In3GaP2Sb2 (C2)

This crystal was built from In2PSb (I-42d) by replacing 25% of the In by Ga in an ordered pattern.

Our DFT code relaxed the cell in HSE06, with our DFT code's soft PAW datasets, plane waves to 420 eV, Gaussian smearing of 0.02 eV, and energies, forces and stresses corrected to twice the k-points along each axis by r2SCAN's change. A copy was also relaxed with r2SCAN (our DFT code) and the machine-learned potential PET-OMat-S.

Computing times, on virtual CPUs of a shared AMD EPYC server
Method | k-points | One run
HSE06 (our DFT code) | 4×4×4 | 1.7 min on 2 CPUs
r2SCAN (our DFT code) | 6×6×6 | 2.6 min on 1 CPU
SCAN (VASP) | 6×6×6 | not given
PET-OMat-S | n/a | 2.2 s on 1 CPU
One run is the wall time to compute the 8-atom cell from scratch, at fixed geometry with those k-points, plus any analysis of its bands, orbitals and charges, which differs between methods. Semilocal runs correct the energies, forces and stresses of HSE06 (our DFT code) for a coarse k-mesh, and a single run's time leaves them out.

Spin-orbit coupling is left out of the properties listed below, though the crystal holds Sb. The formation energy's elemental references include orthorhombic P.

data_In3GaP2Sb2
_symmetry_space_group_name_H-M 'C2'
_symmetry_Int_Tables_number 5
_cell_length_a 13.536
_cell_length_b 6.129
_cell_length_c 6.118
_cell_angle_alpha 90
_cell_angle_beta 116.3
_cell_angle_gamma 90
loop_
_atom_site_label
_atom_site_fract_x
_atom_site_fract_y
_atom_site_fract_z
P1 0.1198 0.3641 0.3815
Ga1 0 0.1606 0.5
In1 0.2499 0.1217 0.2833
In2 0 0.5918 0
Sb1 0.3794 0.388 0.1418

Method | Band gap (eV) | Formation energy (eV/atom) | Volume per atom (Å³) | Bulk modulus (GPa)
HSE06 | 0.83 | −0.271 | 28.44 | n/a
r2SCAN | 0.53 | −0.292 | 28.49 | n/a
PET-OMat-S | n/a | −0.168 | 29.41 | 48

In HSE06 the gap is direct. PBEsol+D3(BJ) in the program GPAW disagrees on the band gap, giving 0.07 eV. PBEsol in our DFT code disagrees on the band gap, giving 0.12 eV.

At 0 K, HSE06 finds no imaginary vibration at the zone centre. Its HSE06 energy of mixing from In2PSb and Ga2PSb in the I-42d structure is +8 meV/atom.